Crystal record: Zr2TaGe2 (P4/mbm)

The starting structure is a calculated one from the Alexandria database (agm002980888).

Our DFT code relaxed the cell in r2SCAN, with our DFT code's soft PAW datasets, plane waves to 500 eV, Gaussian smearing of 0.1 eV. That geometry also served for the hybrid HSE06 (our DFT code). A copy was also relaxed with PBEsol (GPAW) and the machine-learned potential PET-OMAD-S.

Computing times, on virtual CPUs of a shared AMD EPYC server
Method | k-points | One run
r2SCAN (our DFT code) | 5×5×8 | 50 s on 1 CPU
r2SCAN (VASP) | 5×5×8 | not given
PBEsol (GPAW) | 5×5×8 | not given
MS-PBEl (VASP) | 5×5×8 | not given
r2SCAN+SOC (our DFT code) | 5×5×8 | 71 s on 2 CPUs
HSE06 (our DFT code) | 5×5×8 | 79 s on 6 CPUs
PET-OMAD-S | n/a | under 1 s on 1 CPU
One run is the wall time to compute the 10-atom cell from scratch, at fixed geometry with those k-points, plus any analysis of its bands, orbitals and charges, which differs between methods.

HSE06 tends to make a metal's bands too wide and its moments too large, so a GGA is often nearer to measurement. The density of states is a broadened average over interpolated bands, and can be 20% or more from the value at the Fermi level itself.

The crystal is tetragonal (P4/mbm). Its primitive cell in POSCAR format:
Zr2TaGe2
1.0
6.9691 0 0
0 6.9691 0
0 0 3.7806
Ge Zr Ta
4 4 2
Direct
0.3696 0.8696 0.5
0.6304 0.1304 0.5
0.1304 0.3696 0.5
0.8696 0.6304 0.5
0.173 0.673 0
0.827 0.327 0
0.327 0.173 0
0.673 0.827 0
0 0 0.5
0.5 0.5 0.5

At 0 K, PET-OMAD-S finds no imaginary vibration in a supercell of 80 atoms.

Method | Formation energy (eV/atom) | Volume per atom (Å³) | Bulk modulus (GPa) | Density of states at E_F (states/eV per atom)
r2SCAN | −0.792 | 18.36 | n/a | 0.39
HSE06 | n/a | n/a | n/a | 0.31
PBEsol | −0.804 | 17.92 | n/a | 0.43
PET-OMAD-S | −0.792 | 17.88 | 140 | n/a

It has no band gap in r2SCAN, and the states at the Fermi level are mainly Zr d and Ta d. It has none in HSE06 either.